Relaxed structures: Ta

In pure Ta, a fraction x of the Ta atoms was replaced by W. Every composition used one cell of 8 atoms, and the atoms and the lattice relaxed.

Ta (Pm-3n), relaxed in SG4 (VASP):
{"group": "Pm-3n", "cell": {"a": 5.261}, "sites": [["Ta", "2a", 0, 0, 0], ["Ta", "6c", 0, 0.5, 0.25]]}

Ta5W3 (R32), relaxed in SG4 (VASP):
{"group": "R32", "cell": {"a": 7.335, "c": 8.915}, "sites": [["Ta", "6c", 0, 0, 0.2589], ["Ta", "9d", 0, 0.7547, 0], ["W", "9e", 0, 0.2569, 0.5]]}

TaW (R3), relaxed in r2SCAN (VASP):
{"group": "R3", "cell": {"a": 7.312, "c": 8.941}, "sites": [["Ta", "3a", 0, 0, 0.9938], ["Ta", "9b", 0.0007, 0.7532, 0.2506], ["W", "3a", 0, 0, 0.5056], ["W", "9b", 0.0795, 0.4116, 0.4163]]}

TaW (R3), relaxed in PBEsol (VASP):
{"group": "R3", "cell": {"a": 7.268, "c": 8.884}, "sites": [["Ta", "3a", 0, 0, 0.9939], ["Ta", "9b", 0.0007, 0.7531, 0.2506], ["W", "3a", 0, 0, 0.5056], ["W", "9b", 0.0795, 0.4115, 0.4162]]}

TaW (R3), relaxed in SG4 (VASP):
{"group": "R3", "cell": {"a": 7.276, "c": 8.893}, "sites": [["Ta", "3a", 0, 0, 0.994], ["Ta", "9b", 0.0007, 0.753, 0.2506], ["W", "3a", 0, 0, 0.5055], ["W", "9b", 0.0796, 0.4116, 0.4162]]}

TaW7 (P-4m2), relaxed in r2SCAN (VASP):
{"group": "P-4m2", "cell": {"a": 5.084, "c": 5.083}, "sites": [["Ta", "1b", 0.5, 0.5, 0], ["W", "1c", 0.5, 0.5, 0.5], ["W", "2g", 0, 0.5, 0.255], ["W", "4j", 0, 0.2498, 0.7533]]}

TaW7 (P-4m2), relaxed in SG4 (VASP):
{"group": "P-4m2", "cell": {"a": 5.062, "c": 5.061}, "sites": [["Ta", "1b", 0.5, 0.5, 0], ["W", "1c", 0.5, 0.5, 0.5], ["W", "2g", 0, 0.5, 0.2549], ["W", "4j", 0, 0.2498, 0.7531]]}

W (Pm-3n), relaxed in SG4 (VASP):
{"group": "Pm-3n", "cell": {"a": 5.04}, "sites": [["W", "2a", 0, 0, 0], ["W", "6c", 0, 0.5, 0.25]]}
